Computed properties of HfZrAlAsTe2 (Pmm2)

HfZrAlAsTe2 was built from Zr2AlAsTe2 (P-4m2; itself made from ZrSiTe by substitution) by making a 1 + 1 superlattice of Zr and Hf (001) planes (on the ordered crystal's own axes).

The geometry is from PBE (VASP, 450 eV cutoff) under symmetry constraints.

Computing times, on virtual CPUs of a shared server
Method | k-points | One run
PBE (VASP) | 11×11×4 | 2.6 min on 1 CPU
One run is the wall time to compute the 6-atom cell from scratch, at fixed geometry with those k-points, plus any analysis of its bands, orbitals and charges, which differs between methods.

The density of states is a broadened average over interpolated bands, and can be 20% or more from the value at the Fermi level itself.

The crystal is orthorhombic, Pmm2 (No. 25), with a = 3.763 Å, b = 3.768 Å, c = 9.755 Å. Its sites are Al 1d (1/2, 1/2, 0.499); As 1a (0, 0, 0.499); Hf 1b (0, 1/2, 0.276); Zr 1c (1/2, 0, 0.725); Te 1c (1/2, 0, 0.146), 1b (0, 1/2, 0.855).

Property | PBE
Formation energy (eV/atom) | −0.775
Volume per atom (Å³) | 23.05
Density of states within 0.4 eV of E_F (states/eV per atom) | 0.22

It has no band gap in PBE, and the states at the Fermi level are mainly Zr d and Hf d. The machine-learned potential PET-OMat-S has no result, as it relaxes the crystal to another structure.